Relaxed structures: MnTe

In MnTe, every Mn atom was replaced by Fe, Co or Cd. Each began in the structure of MnTe, and the atoms and the lattice relaxed within its symmetry.

MnTe (P63/mmc), spin-polarized, relaxed in RPBE (our DFT code):
{"group": "P6_3/mmc", "cell": {"a": 4.172, "c": 6.57}, "sites": [["Mn", "2a", 0, 0, 0], ["Te", "2d", "1/3", "2/3", 0.75]]}

CoTe (P63/mmc), relaxed in PBE (Quantum ESPRESSO):
{"group": "P6_3/mmc", "cell": {"a": 3.932, "c": 5.307}, "sites": [["Co", "2a", 0, 0, 0], ["Te", "2d", "1/3", "2/3", 0.75]]}

CoTe (P63/mmc), relaxed in RPBE (our DFT code):
{"group": "P6_3/mmc", "cell": {"a": 3.944, "c": 5.348}, "sites": [["Co", "2a", 0, 0, 0], ["Te", "2d", "1/3", "2/3", 0.75]]}

CdTe (P63/mmc), unstable to distortion according to a learned potential, relaxed in PBE (Quantum ESPRESSO):
{"group": "P6_3/mmc", "cell": {"a": 4.336, "c": 7.152}, "sites": [["Cd", "2a", 0, 0, 0], ["Te", "2d", "1/3", "2/3", 0.75]]}

CdTe (P63/mmc), unstable to distortion according to a learned potential, relaxed in RPBE (our DFT code):
{"group": "P6_3/mmc", "cell": {"a": 4.401, "c": 7.23}, "sites": [["Cd", "2a", 0, 0, 0], ["Te", "2d", "1/3", "2/3", 0.75]]}

CdTe (P63/mmc), held on the lattice of MnTe, relaxed in PBE (Quantum ESPRESSO):
{"group": "P6_3/mmc", "cell": {"a": 4.107, "c": 6.448}, "sites": [["Cd", "2a", 0, 0, 0], ["Te", "2d", "1/3", "2/3", 0.75]]}

CdTe (P63/mmc), held on the lattice of MnTe, relaxed in RPBE (our DFT code):
{"group": "P6_3/mmc", "cell": {"a": 4.172, "c": 6.57}, "sites": [["Cd", "2a", 0, 0, 0], ["Te", "2d", "1/3", "2/3", 0.75]]}

CdTe (P63/mmc), held on the lattice of MnTe, relaxed in r2SCAN (our DFT code):
{"group": "P6_3/mmc", "cell": {"a": 4.133, "c": 6.616}, "sites": [["Cd", "2a", 0, 0, 0], ["Te", "2d", "1/3", "2/3", 0.75]]}
